Relaxed structures: ZrSn3S7Te

A uniaxial stress strained ZrSn3S7Te along [1-100]. Positive strain is tensile. Indices refer to the conventional cell of the ordered crystal (P3m1). The atoms and the rest of the lattice relaxed, so that the only stress is the imposed one.

ZrSn3S7Te (P3m1), -1.6% uniaxial strain along [1-100], relaxed in r2SCAN+rVV10 (VASP):
{"group": "Cm", "cell": {"a": 6.327, "b": 3.73, "c": 24.407, "beta": 90.08}, "sites": [["S", "2a", 0.1682, 0.5, 0.3681], ["S", "2a", 0.1698, 0.5, 0.8835], ["S", "2a", 0.3283, 0, 0.7615], ["S", "2a", 0.3294, 0, 0.243], ["S", "2a", 0.3364, 0, 0.4876], ["S", "2a", 0.3375, 0, 0.0027], ["S", "2a", 0.4986, 0.5, 0.1253], ["Sn", "2a", 0.0024, 0, 0.4274], ["Sn", "2a", 0.0036, 0, 0.9431], ["Sn", "2a", 0.1628, 0.5, 0.7019], ["Te", "2a", 0.4988, 0.5, 0.6219], ["Zr", "2a", 0.1641, 0.5, 0.1841]]}

ZrSn3S7Te (P3m1), -1.6% uniaxial strain along [1-100], relaxed in rev-vdW-DF2 (VASP):
{"group": "Cm", "cell": {"a": 6.327, "b": 3.731, "c": 24.25, "beta": 90.03}, "sites": [["S", "2a", 0.1674, 0.5, 0.3657], ["S", "2a", 0.1696, 0.5, 0.882], ["S", "2a", 0.3287, 0, 0.7651], ["S", "2a", 0.3293, 0, 0.2433], ["S", "2a", 0.3358, 0, 0.4884], ["S", "2a", 0.3373, 0, 0.0043], ["S", "2a", 0.499, 0.5, 0.1243], ["Sn", "2a", 0.0017, 0, 0.4265], ["Sn", "2a", 0.0034, 0, 0.9433], ["Sn", "2a", 0.1639, 0.5, 0.7042], ["Te", "2a", 0.4994, 0.5, 0.6193], ["Zr", "2a", 0.1644, 0.5, 0.1837]]}

ZrSn3S7Te (P3m1), -0.8% uniaxial strain along [1-100], relaxed in r2SCAN+rVV10 (VASP):
{"group": "Cm", "cell": {"a": 6.378, "b": 3.721, "c": 24.363, "beta": 90.03}, "sites": [["S", "2a", 0.1674, 0.5, 0.3682], ["S", "2a", 0.168, 0.5, 0.8835], ["S", "2a", 0.331, 0, 0.7614], ["S", "2a", 0.3316, 0, 0.2429], ["S", "2a", 0.3347, 0, 0.4876], ["S", "2a", 0.3351, 0, 0.0026], ["S", "2a", 0.4995, 0.5, 0.1254], ["Sn", "2a", 0.0011, 0, 0.4275], ["Sn", "2a", 0.0016, 0, 0.9431], ["Sn", "2a", 0.1649, 0.5, 0.7018], ["Te", "2a", 0.4996, 0.5, 0.622], ["Zr", "2a", 0.1656, 0.5, 0.1841]]}

ZrSn3S7Te (P3m1), -0.8% uniaxial strain along [1-100], relaxed in rev-vdW-DF2 (VASP):
{"group": "Cm", "cell": {"a": 6.378, "b": 3.721, "c": 24.212, "beta": 90.0}, "sites": [["S", "2a", 0.1671, 0.5, 0.6343], ["S", "2a", 0.1682, 0.5, 0.118], ["S", "2a", 0.3312, 0, 0.2349], ["S", "2a", 0.3314, 0, 0.7568], ["S", "2a", 0.3343, 0, 0.5117], ["S", "2a", 0.3352, 0, 0.9958], ["S", "2a", 0.4996, 0.5, 0.8756], ["Sn", "2a", 0.0008, 0, 0.5735], ["Sn", "2a", 0.0017, 0, 0.0568], ["Sn", "2a", 0.1655, 0.5, 0.2958], ["Te", "2a", 0.4994, 0.5, 0.3806], ["Zr", "2a", 0.1656, 0.5, 0.8163]]}

ZrSn3S7Te (P3m1), +0.8% uniaxial strain along [1-100], relaxed in r2SCAN+rVV10 (VASP):
{"group": "Cm", "cell": {"a": 6.481, "b": 3.703, "c": 24.274, "beta": 90.04}, "sites": [["S", "2a", 0.1639, 0.5, 0.7613], ["S", "2a", 0.165, 0.5, 0.2428], ["S", "2a", 0.1683, 0.5, 0.0025], ["S", "2a", 0.1685, 0.5, 0.4875], ["S", "2a", 0.3347, 0, 0.8835], ["S", "2a", 0.3347, 0, 0.3683], ["S", "2a", 0.4994, 0.5, 0.1257], ["Sn", "2a", 0.0015, 0, 0.943], ["Sn", "2a", 0.0017, 0, 0.4275], ["Sn", "2a", 0.331, 0, 0.7017], ["Te", "2a", 0.499, 0.5, 0.6222], ["Zr", "2a", 0.3322, 0, 0.1841]]}

ZrSn3S7Te (P3m1), +0.8% uniaxial strain along [1-100], relaxed in rev-vdW-DF2 (VASP):
{"group": "Cm", "cell": {"a": 6.481, "b": 3.704, "c": 24.105, "beta": 90.02}, "sites": [["S", "2a", 0.1634, 0.5, 0.7647], ["S", "2a", 0.165, 0.5, 0.2432], ["S", "2a", 0.1685, 0.5, 0.004], ["S", "2a", 0.169, 0.5, 0.4886], ["S", "2a", 0.3348, 0, 0.8818], ["S", "2a", 0.335, 0, 0.366], ["S", "2a", 0.4995, 0.5, 0.1247], ["Sn", "2a", 0.0016, 0, 0.943], ["Sn", "2a", 0.002, 0, 0.4268], ["Sn", "2a", 0.3307, 0, 0.7038], ["Te", "2a", 0.4981, 0.5, 0.6196], ["Zr", "2a", 0.3324, 0, 0.1838]]}

ZrSn3S7Te (P3m1), +1.6% uniaxial strain along [1-100], relaxed in r2SCAN+rVV10 (VASP):
{"group": "Cm", "cell": {"a": 6.532, "b": 3.694, "c": 24.23, "beta": 90.1}, "sites": [["S", "2a", 0.1613, 0.5, 0.7614], ["S", "2a", 0.1638, 0.5, 0.2427], ["S", "2a", 0.1697, 0.5, 0.0024], ["S", "2a", 0.1702, 0.5, 0.4875], ["S", "2a", 0.3358, 0, 0.8835], ["S", "2a", 0.3361, 0, 0.3683], ["S", "2a", 0.4991, 0.5, 0.1258], ["Sn", "2a", 0.0027, 0, 0.943], ["Sn", "2a", 0.0033, 0, 0.4274], ["Sn", "2a", 0.3285, 0, 0.7019], ["Te", "2a", 0.4979, 0.5, 0.6222], ["Zr", "2a", 0.3316, 0, 0.1841]]}

ZrSn3S7Te (P3m1), +1.6% uniaxial strain along [1-100], relaxed in rev-vdW-DF2 (VASP):
{"group": "Cm", "cell": {"a": 6.533, "b": 3.697, "c": 24.047, "beta": 90.08}, "sites": [["S", "2a", 0.1604, 0.5, 0.7646], ["S", "2a", 0.1638, 0.5, 0.2431], ["S", "2a", 0.1699, 0.5, 0.0038], ["S", "2a", 0.1711, 0.5, 0.4888], ["S", "2a", 0.3357, 0, 0.8817], ["S", "2a", 0.3365, 0, 0.3662], ["S", "2a", 0.4992, 0.5, 0.1248], ["Sn", "2a", 0.0027, 0, 0.9428], ["Sn", "2a", 0.0039, 0, 0.4269], ["Sn", "2a", 0.3279, 0, 0.7037], ["Te", "2a", 0.4971, 0.5, 0.6198], ["Zr", "2a", 0.3317, 0, 0.1839]]}

ZrSn3S7Te (P3m1), +1.6% uniaxial strain along [1-100], other dimensions held, relaxed in r2SCAN+rVV10 (VASP):
{"group": "Cm", "cell": {"a": 6.532, "b": 3.712, "c": 24.319, "beta": 90.0}, "sites": [["S", "2a", 0.1627, 0.5, 0.7611], ["S", "2a", 0.1639, 0.5, 0.2423], ["S", "2a", 0.1688, 0.5, 0.0021], ["S", "2a", 0.1689, 0.5, 0.487], ["S", "2a", 0.3355, 0, 0.3685], ["S", "2a", 0.3357, 0, 0.8839], ["S", "2a", 0.4992, 0.5, 0.1261], ["Sn", "2a", 0.0023, 0, 0.943], ["Sn", "2a", 0.0023, 0, 0.4274], ["Sn", "2a", 0.3301, 0, 0.7019], ["Te", "2a", 0.4989, 0.5, 0.6227], ["Zr", "2a", 0.3316, 0, 0.1841]]}

ZrSn3S7Te (P3m1), +1.6% uniaxial strain along [1-100], other dimensions held, relaxed in rev-vdW-DF2 (VASP):
{"group": "Cm", "cell": {"a": 6.533, "b": 3.712, "c": 24.165, "beta": 90.0}, "sites": [["S", "2a", 0.1627, 0.5, 0.7641], ["S", "2a", 0.164, 0.5, 0.2427], ["S", "2a", 0.1687, 0.5, 0.0034], ["S", "2a", 0.1692, 0.5, 0.4886], ["S", "2a", 0.3353, 0, 0.3667], ["S", "2a", 0.3353, 0, 0.882], ["S", "2a", 0.4994, 0.5, 0.1252], ["Sn", "2a", 0.0019, 0, 0.9428], ["Sn", "2a", 0.0023, 0, 0.4271], ["Sn", "2a", 0.3303, 0, 0.7035], ["Te", "2a", 0.4991, 0.5, 0.6202], ["Zr", "2a", 0.3318, 0, 0.1838]]}
